SrCa2CO (P3m1)

This crystal was built from SrZn2CO (P3m1; itself made from SrZn2P2 by substitution) by replacing Zn by Ca.

How was it computed?
The geometry is from PBEsol (VASP, 520 eV cutoff) under symmetry constraints. Values from the machine-learned potential SevenNet-l3i5 follow a separate relaxation.

Computing times, on virtual CPUs of a shared server
Method | k-points | One run
PBEsol (VASP) | 13×13×6 | 3.8 min on 1 CPU
SevenNet-l3i5 | n/a | under 1 s on 1 CPU
One run is the wall time to compute the 5-atom cell from scratch, at fixed geometry with those k-points, plus any analysis of its bands, orbitals and charges, which differs between methods.

An atom moved by 1.5 Å as the cell relaxed, so its bonds may not be those that it was built with. The cell's proportions changed by 42% as it relaxed. The density of states is a broadened average over interpolated bands, and can be 20% or more from the value at the Fermi level itself. The formation energy's elemental references include diamond-cubic C.

Where are the atoms?
The crystal is trigonal (P3m1). Its primitive cell in POSCAR format:
SrCa2CO
1.0
3.8148 0 0
-1.9074 3.3038 0
0 0 9.7483
C O Ca Sr
1 1 2 1
Direct
0.6667 0.3333 0.2471
0 0 0.6131
0 0 0.3752
0.6667 0.3333 0.6661
0.3333 0.6667 0.0985

What does the calculation predict?
Property | Method and value
Formation energy (eV/atom) | PBEsol gives −0.828, SevenNet-l3i5 gives −0.845
Volume per atom (Å³) | PBEsol gives 24.57, SevenNet-l3i5 gives 26.97
Density of states at E_F (states/eV per atom) | PBEsol gives 0.92

It has no band gap in PBEsol, and the states at the Fermi level are mainly C p.

What is known of its stability?
At 0 K, SevenNet-l3i5 finds almost no stiffness against one strain.